Relaxed structures: MgAgZn2Se4

In MgAgZn2Se4, one Zn atom in 8 was replaced by Cu, Au or Hg. All runs used one cell of 32 atoms, in which the atoms and the lattice relaxed.

MgAgZn2Se4 (I-42m), relaxed in PBEsol:
{"group": "I-42m", "cell": {"a": 5.597, "c": 12.203}, "sites": [["Ag", "2a", 0, 0, 0], ["Mg", "2b", 0, 0, 0.5], ["Se", "8i", 0.2497, 0.2497, 0.6341], ["Zn", "4d", 0, 0.5, 0.25]]}

MgAgZn2Se4 (I-42m), relaxed in HSEsol:
{"group": "I-42m", "cell": {"a": 5.563, "c": 12.316}, "sites": [["Ag", "2a", 0, 0, 0], ["Mg", "2b", 0, 0, 0.5], ["Se", "8i", 0.2479, 0.2479, 0.6342], ["Zn", "4d", 0, 0.5, 0.25]]}

MgAgZn2Se4 (I-42m), relaxed in HSE06:
{"group": "I-42m", "cell": {"a": 5.644, "c": 12.405}, "sites": [["Ag", "2a", 0, 0, 0], ["Mg", "2b", 0, 0, 0.5], ["Se", "8i", 0.2462, 0.2462, 0.634], ["Zn", "4d", 0, 0.5, 0.25]]}

Cu substituting for Zn in MgAgZn2Se4 (I-42m), 1 in 8, relaxed in r2SCAN:
{"group": "I-4", "cell": {"a": 8.019, "c": 24.148}, "sites": [["Ag", "8g", 0.2466, 0.7498, 0.8746], ["Cu", "2d", 0, 0.5, 0.75], ["Mg", "8g", 0.2469, 0.7471, 0.6258], ["Se", "8g", 0.0003, 0.2542, 0.8053], ["Se", "8g", 0.0026, 0.2504, 0.3083], ["Se", "8g", 0.0026, 0.7481, 0.5574], ["Se", "8g", 0.0042, 0.7524, 0.0591], ["Zn", "2a", 0, 0, 0], ["Zn", "2b", 0, 0, 0.5], ["Zn", "2c", 0, 0.5, 0.25], ["Zn", "4e", 0, 0, 0.251], ["Zn", "4f", 0, 0.5, 0.0016]]}

Cu substituting for Zn in MgAgZn2Se4 (I-42m), 1 in 8, relaxed in PBEsol:
{"group": "I-4", "cell": {"a": 7.942, "c": 24.099}, "sites": [["Ag", "8g", 0.2471, 0.7496, 0.8746], ["Cu", "2d", 0, 0.5, 0.75], ["Mg", "8g", 0.2459, 0.2533, 0.8741], ["Se", "8g", 0.0001, 0.252, 0.5575], ["Se", "8g", 0.0002, 0.2503, 0.3083], ["Se", "8g", 0.0017, 0.7524, 0.0592], ["Se", "8g", 0.003, 0.745, 0.8053], ["Zn", "2a", 0, 0, 0], ["Zn", "2b", 0, 0, 0.5], ["Zn", "2c", 0, 0.5, 0.25], ["Zn", "4e", 0, 0, 0.2507], ["Zn", "4f", 0, 0.5, 0.0017]]}

Cu substituting for Zn in MgAgZn2Se4 (I-42m), 1 in 8, relaxed in HSE06:
{"group": "I-4", "cell": {"a": 8.103, "c": 23.978}, "sites": [["Ag", "8g", 0.2456, 0.7481, 0.8751], ["Cu", "2d", 0, 0.5, 0.75], ["Mg", "8g", 0.2461, 0.7463, 0.6267], ["Se", "8g", 0.0013, 0.7476, 0.8042], ["Se", "8g", 0.0014, 0.2512, 0.309], ["Se", "8g", 0.0045, 0.7471, 0.5574], ["Se", "8g", 0.0051, 0.754, 0.0601], ["Zn", "2a", 0, 0, 0], ["Zn", "2b", 0, 0, 0.5], ["Zn", "2c", 0, 0.5, 0.25], ["Zn", "4e", 0, 0, 0.2525], ["Zn", "4f", 0, 0.5, 0.0025]]}

Au substituting for Zn in MgAgZn2Se4 (I-42m), 1 in 8, relaxed in r2SCAN:
{"group": "I-4", "cell": {"a": 8.127, "c": 23.855}, "sites": [["Ag", "8g", 0.247, 0.7495, 0.8761], ["Au", "2d", 0, 0.5, 0.75], ["Mg", "8g", 0.2491, 0.7501, 0.625], ["Se", "8g", 0.001, 0.762, 0.8073], ["Se", "8g", 0.0022, 0.2526, 0.3093], ["Se", "8g", 0.0032, 0.7523, 0.0585], ["Se", "8g", 0.0041, 0.7487, 0.5575], ["Zn", "2a", 0, 0, 0], ["Zn", "2b", 0, 0, 0.5], ["Zn", "2c", 0, 0.5, 0.25], ["Zn", "4e", 0, 0, 0.2554], ["Zn", "4f", 0, 0.5, 0.0009]]}

Au substituting for Zn in MgAgZn2Se4 (I-42m), 1 in 8, relaxed in PBEsol:
{"group": "I-4", "cell": {"a": 8.055, "c": 23.786}, "sites": [["Ag", "8g", 0.2486, 0.7495, 0.8761], ["Au", "2d", 0, 0.5, 0.75], ["Mg", "8g", 0.2484, 0.7491, 0.6251], ["Se", "8g", 0.0002, 0.7475, 0.3092], ["Se", "8g", 0.0011, 0.7486, 0.5574], ["Se", "8g", 0.0012, 0.7524, 0.0586], ["Se", "8g", 0.0046, 0.7614, 0.8076], ["Zn", "2a", 0, 0, 0], ["Zn", "2b", 0, 0, 0.5], ["Zn", "2c", 0, 0.5, 0.25], ["Zn", "4e", 0, 0, 0.2548], ["Zn", "4f", 0, 0.5, 0.0011]]}

Au substituting for Zn in MgAgZn2Se4 (I-42m), 1 in 8, relaxed in HSE06:
{"group": "I-4", "cell": {"a": 8.187, "c": 23.791}, "sites": [["Ag", "8g", 0.2449, 0.7482, 0.8761], ["Au", "2d", 0, 0.5, 0.75], ["Mg", "8g", 0.2484, 0.7492, 0.6253], ["Se", "8g", 0.0014, 0.7618, 0.8057], ["Se", "8g", 0.0023, 0.2537, 0.3102], ["Se", "8g", 0.0035, 0.7539, 0.0594], ["Se", "8g", 0.0048, 0.7478, 0.5574], ["Zn", "2a", 0, 0, 0], ["Zn", "2b", 0, 0, 0.5], ["Zn", "2c", 0, 0.5, 0.25], ["Zn", "4e", 0, 0, 0.2576], ["Zn", "4f", 0, 0.5, 0.0018]]}

Hg substituting for Zn in MgAgZn2Se4 (I-42m), 1 in 8, relaxed in r2SCAN:
{"group": "I-4", "cell": {"a": 8.06, "c": 24.435}, "sites": [["Ag", "8g", 0.2411, 0.7473, 0.3768], ["Hg", "2d", 0, 0.5, 0.75], ["Mg", "8g", 0.2451, 0.2523, 0.3761], ["Se", "8g", 0.0001, 0.2346, 0.8131], ["Se", "8g", 0.0034, 0.7519, 0.5582], ["Se", "8g", 0.0034, 0.7482, 0.0563], ["Se", "8g", 0.0041, 0.2493, 0.3072], ["Zn", "2a", 0, 0, 0], ["Zn", "2b", 0, 0, 0.5], ["Zn", "2c", 0, 0.5, 0.25], ["Zn", "4e", 0, 0, 0.2502], ["Zn", "4f", 0, 0.5, 0.5019]]}

Hg substituting for Zn in MgAgZn2Se4 (I-42m), 1 in 8, relaxed in PBEsol:
{"group": "I-4", "cell": {"a": 7.992, "c": 24.335}, "sites": [["Ag", "8g", 0.2409, 0.747, 0.3768], ["Hg", "2d", 0, 0.5, 0.75], ["Mg", "8g", 0.2446, 0.2523, 0.376], ["Se", "8g", 0.0005, 0.7521, 0.5583], ["Se", "8g", 0.0009, 0.7481, 0.0563], ["Se", "8g", 0.001, 0.2494, 0.3072], ["Se", "8g", 0.0027, 0.765, 0.8132], ["Zn", "2a", 0, 0, 0], ["Zn", "2b", 0, 0, 0.5], ["Zn", "2c", 0, 0.5, 0.25], ["Zn", "4e", 0, 0, 0.25], ["Zn", "4f", 0, 0.5, 0.502]]}

Hg substituting for Zn in MgAgZn2Se4 (I-42m), 1 in 8, relaxed in HSEsol:
{"group": "I-4", "cell": {"a": 7.949, "c": 24.508}, "sites": [["Ag", "8g", 0.2413, 0.7475, 0.3768], ["Hg", "2d", 0, 0.5, 0.75], ["Mg", "8g", 0.2453, 0.2521, 0.3758], ["Se", "8g", 0.0014, 0.7644, 0.8127], ["Se", "8g", 0.0024, 0.7519, 0.5582], ["Se", "8g", 0.0025, 0.7486, 0.0566], ["Se", "8g", 0.0026, 0.2495, 0.3074], ["Zn", "2a", 0, 0, 0], ["Zn", "2b", 0, 0, 0.5], ["Zn", "2c", 0, 0.5, 0.25], ["Zn", "4e", 0, 0, 0.2504], ["Zn", "4f", 0, 0.5, 0.5016]]}

Hg substituting for Zn in MgAgZn2Se4 (I-42m), 1 in 8, relaxed in HSE06:
{"group": "I-4", "cell": {"a": 8.066, "c": 24.677}, "sites": [["Ag", "8g", 0.242, 0.7478, 0.3768], ["Hg", "2d", 0, 0.5, 0.75], ["Mg", "8g", 0.2457, 0.2521, 0.3758], ["Se", "8g", 0.0005, 0.2357, 0.8127], ["Se", "8g", 0.0039, 0.7488, 0.0567], ["Se", "8g", 0.0041, 0.7518, 0.5583], ["Se", "8g", 0.0043, 0.2495, 0.3076], ["Zn", "2a", 0, 0, 0], ["Zn", "2b", 0, 0, 0.5], ["Zn", "2c", 0, 0.5, 0.25], ["Zn", "4e", 0, 0, 0.2506], ["Zn", "4f", 0, 0.5, 0.5016]]}
